Relaxed structures: Hf6VZn5

Films of Hf6VZn5 with (010) faces were cut to different thicknesses. Each has the bulk's composition, and bare surfaces. Indices refer to the conventional cell of the ordered crystal (Cmmm). On the cubic axes of the simpler crystal in which V and Zn aren't told apart, (010) is of the type {110}. The in-plane lattice was held at the bulk's, and all atoms relaxed.

Hf6VZn5 (Cmmm), spin-polarized, relaxed in r2SCAN (doubtful):
{"group": "Cmmm", "cell": {"a": 4.656, "b": 13.98, "c": 6.583}, "sites": [["Hf", "4k", 0, 0, 0.2511], ["Hf", "8n", 0, 0.3327, 0.248], ["V", "2b", 0, 0.5, 0], ["Zn", "2c", 0, 0.5, 0.5], ["Zn", "4i", 0, 0.1615, 0], ["Zn", "4j", 0, 0.1679, 0.5]]}

The (010) surface of Hf6VZn5 (Cmmm), 6.9 Å film, spin-polarized, relaxed in PBEsol:
12
Lattice="6.4787 0 0 0 4.6345 0 0 0 17.6791" pbc="T T F"
Zn 0 2.317 6.476
Zn 3.239 2.317 6.542
Hf 1.566 0 6.638
Hf 4.912 0 6.638
V 0 0 8.84
Zn 3.239 0 8.84
Hf 1.588 2.317 8.84
Hf 4.891 2.317 8.84
Hf 1.566 0 11.041
Hf 4.912 0 11.041
Zn 3.239 2.317 11.137
Zn 0 2.317 11.203

The (010) surface of Hf6VZn5 (Cmmm), 6.9 Å film, spin-polarized, relaxed in r2SCAN (doubtful):
12
Lattice="6.5824 0 0 0 4.656 0 0 0 17.6791" pbc="T T F"
Zn 0 2.328 6.505
Zn 3.291 2.328 6.494
Hf 1.624 0 6.613
Hf 4.959 0 6.613
V 0 0 8.84
Zn 3.291 0 8.84
Hf 1.644 2.328 8.84
Hf 4.938 2.328 8.84
Hf 1.624 0 11.066
Hf 4.959 0 11.066
Zn 0 2.328 11.174
Zn 3.291 2.328 11.186

The (010) surface of Hf6VZn5 (Cmmm), 13.9 Å film, spin-polarized, relaxed in PBEsol:
24
Lattice="6.4787 0 0 0 4.6345 0 0 0 24.6144" pbc="T T F"
Zn 3.239 2.317 6.49
Zn 0 2.317 6.552
Hf 1.631 0 6.673
Hf 4.847 0 6.673
V 0 0 8.691
Hf 1.611 2.317 8.836
Hf 4.868 2.317 8.836
Zn 3.239 0 8.929
Zn 0 2.317 11.102
Hf 1.596 0 11.152
Hf 4.882 0 11.152
Zn 3.239 2.317 11.172
Zn 3.239 0 13.442
Zn 0 0 13.513
Hf 1.596 2.317 13.462
Hf 4.882 2.317 13.462
Zn 3.239 2.317 15.685
Hf 1.611 0 15.778
Hf 4.868 0 15.778
V 0 2.317 15.923
Hf 1.631 2.317 17.941
Hf 4.847 2.317 17.941
Zn 0 0 18.062
Zn 3.239 0 18.124

The (010) surface of Hf6VZn5 (Cmmm), 13.9 Å film, spin-polarized, relaxed in r2SCAN (doubtful):
24
Lattice="6.5824 0 0 0 4.656 0 0 0 24.6144" pbc="T T F"
Zn 3.291 2.328 6.425
Zn 0 2.328 6.505
Hf 1.662 0 6.611
Hf 4.921 0 6.611
V 0 0 8.75
Hf 1.655 2.328 8.788
Hf 4.928 2.328 8.788
Zn 3.291 0 8.911
Zn 0 2.328 11.051
Hf 1.621 0 11.159
Hf 4.962 0 11.159
Zn 3.291 2.328 11.152
Zn 3.291 0 13.462
Hf 1.621 2.328 13.455
Hf 4.962 2.328 13.455
Zn 0 0 13.563
Zn 3.291 2.328 15.703
Hf 1.655 0 15.827
Hf 4.928 0 15.827
V 0 2.328 15.865
Hf 1.662 2.328 18.003
Hf 4.921 2.328 18.003
Zn 0 0 18.109
Zn 3.291 0 18.189

The (010) surface of Hf6VZn5 (Cmmm), 20.8 Å film, spin-polarized, relaxed in PBEsol:
36
Lattice="6.4787 0 0 0 4.6345 0 0 0 31.5498" pbc="T T F"
Zn 3.239 2.317 6.498
Zn 0 2.317 6.552
Hf 1.63 0 6.671
Hf 4.849 0 6.671
V 0 0 8.686
Hf 1.609 2.317 8.839
Hf 4.87 2.317 8.839
Zn 3.239 0 8.929
Zn 0 2.317 11.12
Hf 1.594 0 11.153
Hf 4.885 0 11.153
Zn 3.239 2.317 11.177
Zn 3.239 0 13.433
Zn 0 0 13.518
Hf 1.599 2.317 13.486
Hf 4.88 2.317 13.486
Hf 1.597 0 15.775
Hf 4.882 0 15.775
V 0 2.317 15.775
Zn 3.239 2.317 15.775
Zn 0 0 18.032
Zn 3.239 0 18.116
Hf 1.599 2.317 18.064
Hf 4.88 2.317 18.064
Hf 1.594 0 20.396
Hf 4.885 0 20.396
Zn 0 2.317 20.43
Zn 3.239 2.317 20.373
Zn 3.239 0 22.621
Hf 1.609 2.317 22.711
Hf 4.87 2.317 22.711
V 0 0 22.864
Hf 1.63 0 24.879
Hf 4.849 0 24.879
Zn 0 2.317 24.998
Zn 3.239 2.317 25.052
